Relaxed structures: CrBr3

One point defect at a time was put into CrBr3: Cr vacancy; Br interstitial. The perfect cell has 32 atoms. Its lattice was held, and the atoms relaxed.

A neutral Cr vacancy in CrBr3 (R-3), 32-atom cell, spin-polarized, relaxed in r2SCAN+rVV10 (VASP):
{"group": "R3", "cell": {"a": 12.654, "c": 18.325}, "sites": [["Br", "9b", 0.0006, 0.6756, 0.922], ["Br", "9b", 0.0017, 0.3256, 0.0782], ["Br", "9b", 0.0017, 0.1769, 0.9236], ["Br", "9b", 0.0018, 0.8249, 0.0768], ["Br", "9b", 0.0098, 0.8432, 0.7445], ["Br", "9b", 0.01, 0.1677, 0.5882], ["Br", "9b", 0.1703, 0.0102, 0.2541], ["Br", "9b", 0.1706, 0.1616, 0.4124], ["Cr", "3a", 0, 0, 0.666], ["Cr", "9b", 0.1675, 0.3351, 0.6668], ["Cr", "9b", 0.1732, 0.8261, 0.0001]]}

A neutral Cr vacancy in CrBr3 (R-3), 32-atom cell, spin-polarized, relaxed in rev-vdW-DF2 (VASP):
{"group": "R3", "cell": {"a": 12.643, "c": 18.219}, "sites": [["Br", "9b", 0.0007, 0.6753, 0.9222], ["Br", "9b", 0.0014, 0.1761, 0.9234], ["Br", "9b", 0.0015, 0.3256, 0.0778], ["Br", "9b", 0.0019, 0.8262, 0.0763], ["Br", "9b", 0.0097, 0.8429, 0.7451], ["Br", "9b", 0.01, 0.1677, 0.5881], ["Br", "9b", 0.172, 0.0145, 0.2525], ["Br", "9b", 0.1729, 0.1596, 0.4144], ["Cr", "3a", 0, 0, 0.6663], ["Cr", "9b", 0.1678, 0.8322, 0.6667], ["Cr", "9b", 0.1745, 0.8251, 0.0001]]}

A neutral Cr vacancy in CrBr3 (R-3), 32-atom cell, spin-polarized, relaxed in LDA (CP2K):
{"group": "R3", "cell": {"a": 12.425, "c": 17.758}, "sites": [["Br", "9b", 0.0002, 0.6746, 0.9212], ["Br", "9b", 0.0016, 0.3259, 0.0788], ["Br", "9b", 0.0022, 0.8262, 0.0771], ["Br", "9b", 0.0023, 0.1766, 0.9227], ["Br", "9b", 0.0089, 0.1676, 0.5873], ["Br", "9b", 0.0091, 0.8424, 0.7457], ["Br", "9b", 0.1699, 0.0134, 0.252], ["Br", "9b", 0.171, 0.1598, 0.415], ["Cr", "3a", 0, 0, 0.6661], ["Cr", "9b", 0.1674, 0.3352, 0.6667], ["Cr", "9b", 0.174, 0.8249, 0.0002]]}

A neutral Br interstitial in CrBr3 (R-3), 32-atom cell, spin-polarized, relaxed in r2SCAN+rVV10 (VASP):
33
Lattice="0 7.3057 -6.1084 6.3269 3.6528 6.1084 6.3269 -3.6528 -6.1084" pbc="T T T"
Br 4.271 4.063 -7.778
Br 7.111 1.933 -7.493
Br 7.59 5.22 -7.387
Cr 3.174 5.771 -6.297
Cr 6.185 0.05 -6.192
Cr 9.785 5.385 -6.187
Cr 6.021 3.704 -6.082
Br 4.739 1.768 -5.073
Br 9.5 3.407 -4.882
Br 11.887 5.596 -4.867
Br 5.157 5.757 -4.895
Br 2.206 7.525 -4.803
Br 5.264 -1.748 -4.748
Br 8.229 0.056 -4.695
Br 2.231 4.048 -4.74
Br 8.736 7.075 -4.656
Br 7.057 3.486 -3.93
Br 4.608 7.444 -1.652
Br 10.444 -0.022 -1.553
Br 4.087 0.315 -1.579
Br 10.533 3.364 -1.566
Br 7.504 9.145 -1.623
Br 1.16 2.123 -1.524
Br 4.365 3.82 -1.384
Br 7.598 5.498 -1.331
Br 7.372 1.702 -1.231
Cr 6.589 7.408 -0.093
Cr 9.517 1.675 0.002
Cr 3.152 2.076 -0.047
Cr 6.456 3.68 0.02
Br 5.151 2.116 1.453
Br 8.433 3.36 1.484
Br 5.838 5.568 1.479

A neutral Br interstitial in CrBr3 (R-3), 32-atom cell, spin-polarized, relaxed in rev-vdW-DF2 (VASP):
33
Lattice="0 7.2995 -6.0729 6.3216 3.6498 6.0729 6.3216 -3.6498 -6.0729" pbc="T T T"
Br 4.266 4.067 -7.744
Br 7.101 1.934 -7.456
Br 7.593 5.205 -7.335
Cr 3.181 5.78 -6.267
Cr 6.172 0.05 -6.159
Cr 9.78 5.358 -6.124
Cr 6.007 3.701 -6.042
Br 4.693 1.757 -5.078
Br 5.172 5.781 -4.876
Br 9.501 3.434 -4.813
Br 11.899 5.602 -4.833
Br 2.208 7.527 -4.768
Br 5.262 -1.747 -4.707
Br 8.22 0.065 -4.665
Br 2.243 4.055 -4.705
Br 8.727 7.061 -4.611
Br 6.995 3.435 -3.907
Br 4.087 0.329 -1.587
Br 10.521 3.335 -1.567
Br 4.611 7.43 -1.641
Br 7.502 9.149 -1.624
Br 10.44 -0.042 -1.538
Br 1.156 2.12 -1.523
Br 4.358 3.827 -1.387
Br 7.606 5.49 -1.338
Br 7.362 1.682 -1.217
Cr 6.599 7.407 -0.099
Cr 9.51 1.659 0.01
Cr 3.149 2.083 -0.049
Cr 6.451 3.68 0.013
Br 5.146 2.122 1.451
Br 8.426 3.359 1.478
Br 5.829 5.573 1.463

A neutral Br interstitial in CrBr3 (R-3), 32-atom cell, spin-polarized, relaxed in LDA (CP2K):
33
Lattice="0 7.1736 -5.9194 6.2125 3.5868 5.9194 6.2125 -3.5868 -5.9194" pbc="T T T"
Br 4.18 4.014 -7.572
Br 6.967 1.906 -7.285
Br 7.467 5.111 -7.17
Cr 3.13 5.702 -6.112
Cr 6.052 0.052 -6.008
Cr 9.615 5.237 -5.973
Cr 5.893 3.65 -5.898
Br 4.579 1.735 -4.969
Br 5.106 5.721 -4.765
Br 9.321 3.313 -4.719
Br 11.686 5.488 -4.687
Br 5.179 -1.73 -4.58
Br 2.224 4.007 -4.56
Br 2.158 7.41 -4.636
Br 8.062 0.076 -4.531
Br 8.575 6.909 -4.479
Br 6.843 3.378 -3.782
Br 4.018 0.349 -1.567
Br 4.558 7.285 -1.621
Br 7.369 9.008 -1.591
Br 10.266 -0.062 -1.508
Br 1.138 2.095 -1.503
Br 10.324 3.257 -1.545
Br 4.289 3.787 -1.349
Br 7.518 5.393 -1.291
Br 7.221 1.627 -1.175
Cr 6.506 7.281 -0.091
Cr 9.345 1.608 0.016
Cr 3.092 2.065 -0.045
Cr 6.351 3.616 0.02
Br 5.054 2.09 1.436
Br 5.738 5.485 1.444
Br 8.297 3.293 1.462
